Relaxed structures: Hg3STe2

One point defect at a time was put into Hg3STe2: Hg-on-S antisite; Te vacancy (site 1 of 2); Hg vacancy (next to 4 Te). The perfect cell has 24 atoms. Its lattice was held, and the atoms relaxed.

Hg3STe2 (P3m1), relaxed in PBE (VASP):
{"group": "P3m1", "cell": {"a": 4.561, "c": 11.16}, "sites": [["Hg", "1a", 0, 0, 0.0018], ["Hg", "1b", "1/3", "2/3", 0.3532], ["Hg", "1c", "2/3", "1/3", 0.6482], ["S", "1b", "1/3", "2/3", 0.5847], ["Te", "1a", 0, 0, 0.2566], ["Te", "1c", "2/3", "1/3", 0.9055]]}

A neutral Hg-on-S antisite in Hg3STe2 (P3m1), 24-atom cell, relaxed in r2SCAN (VASP):
{"group": "P3m1", "cell": {"a": 9.015, "c": 11.031}, "sites": [["Hg", "1a", 0, 0, 0.4218], ["Hg", "1a", 0, 0, 0.7005], ["Hg", "1b", "1/3", "2/3", 0.0132], ["Hg", "1c", "2/3", "1/3", 0.3533], ["Hg", "3d", 0.0157, 0.5079, 0.6376], ["Hg", "3d", 0.1762, 0.3525, 0.3546], ["Hg", "3d", 0.3371, 0.1686, 0.9943], ["S", "3d", 0.501, 0.0021, 0.4074], ["Te", "1b", "1/3", "2/3", 0.7484], ["Te", "1c", "2/3", "1/3", 0.0936], ["Te", "3d", 0.1641, 0.3282, 0.0915], ["Te", "3d", 0.3476, 0.1738, 0.7376]]}

A neutral Hg-on-S antisite in Hg3STe2 (P3m1), 24-atom cell, relaxed in PBE (VASP):
{"group": "P3m1", "cell": {"a": 9.123, "c": 11.16}, "sites": [["Hg", "1a", 0, 0, 0.4201], ["Hg", "1a", 0, 0, 0.7006], ["Hg", "1b", "1/3", "2/3", 0.0057], ["Hg", "1c", "2/3", "1/3", 0.3511], ["Hg", "3d", 0.012, 0.506, 0.6391], ["Hg", "3d", 0.1782, 0.3564, 0.3525], ["Hg", "3d", 0.3355, 0.1678, 0.9969], ["S", "3d", 0.5011, 0.0023, 0.409], ["Te", "1b", "1/3", "2/3", 0.7447], ["Te", "1c", "2/3", "1/3", 0.0928], ["Te", "3d", 0.1655, 0.331, 0.0908], ["Te", "3d", 0.347, 0.1735, 0.74]]}

A neutral Te vacancy (site 1 of 2) in Hg3STe2 (P3m1), 24-atom cell, relaxed in r2SCAN (VASP):
{"group": "P3m1", "cell": {"a": 9.015, "c": 11.031}, "sites": [["Hg", "1a", 0, 0, 0.0616], ["Hg", "1b", "1/3", "2/3", 0.3645], ["Hg", "1c", "2/3", "1/3", 0.6233], ["Hg", "3d", 0.0131, 0.5066, 0.0014], ["Hg", "3d", 0.197, 0.394, 0.6291], ["Hg", "3d", 0.3335, 0.1667, 0.3559], ["S", "1c", "2/3", "1/3", 0.4], ["S", "3d", 0.1624, 0.3248, 0.41], ["Te", "1b", "1/3", "2/3", 0.1046], ["Te", "3d", 0.3448, 0.1724, 0.092], ["Te", "3d", 0.5065, 0.013, 0.7458]]}

A neutral Te vacancy (site 1 of 2) in Hg3STe2 (P3m1), 24-atom cell, relaxed in PBE (VASP):
{"group": "P3m1", "cell": {"a": 9.123, "c": 11.16}, "sites": [["Hg", "1a", 0, 0, 0.6259], ["Hg", "1b", "1/3", "2/3", 0.063], ["Hg", "1c", "2/3", "1/3", 0.3585], ["Hg", "3d", 0.1664, 0.3327, 0.3556], ["Hg", "3d", 0.3442, 0.1721, 0.0017], ["Hg", "3d", 0.5311, 0.0622, 0.6288], ["S", "1a", 0, 0, 0.4031], ["S", "3d", 0.0065, 0.5032, 0.4104], ["Te", "1c", "2/3", "1/3", 0.1008], ["Te", "3d", 0.1611, 0.3221, 0.0925], ["Te", "3d", 0.3208, 0.1604, 0.7462]]}

A neutral Hg vacancy (next to 4 Te) in Hg3STe2 (P3m1), 24-atom cell, relaxed in r2SCAN (VASP):
{"group": "P3m1", "cell": {"a": 9.015, "c": 11.031}, "sites": [["Hg", "1b", "1/3", "2/3", 0.3543], ["Hg", "1c", "2/3", "1/3", 0.6571], ["Hg", "3d", 0.1534, 0.3069, 0.6422], ["Hg", "3d", 0.3439, 0.172, 0.3381], ["Hg", "3d", 0.509, 0.0179, 0.0082], ["S", "1c", "2/3", "1/3", 0.4191], ["S", "3d", 0.1667, 0.3334, 0.4143], ["Te", "1a", 0, 0, 0.7728], ["Te", "1b", "1/3", "2/3", 0.0943], ["Te", "3d", 0.007, 0.5035, 0.7465], ["Te", "3d", 0.3005, 0.1503, 0.0855]]}

A neutral Hg vacancy (next to 4 Te) in Hg3STe2 (P3m1), 24-atom cell, relaxed in PBE (VASP):
{"group": "P3m1", "cell": {"a": 9.123, "c": 11.16}, "sites": [["Hg", "1a", 0, 0, 0.6535], ["Hg", "1c", "2/3", "1/3", 0.3532], ["Hg", "3d", 0.0239, 0.5119, 0.6432], ["Hg", "3d", 0.1625, 0.325, 0.3383], ["Hg", "3d", 0.3158, 0.1579, 0.0085], ["S", "1a", 0, 0, 0.4177], ["S", "3d", 0.5003, 0.0006, 0.4155], ["Te", "1b", "1/3", "2/3", 0.771], ["Te", "1c", "2/3", "1/3", 0.0938], ["Te", "3d", 0.1832, 0.3664, 0.0852], ["Te", "3d", 0.3389, 0.1694, 0.7468]]}
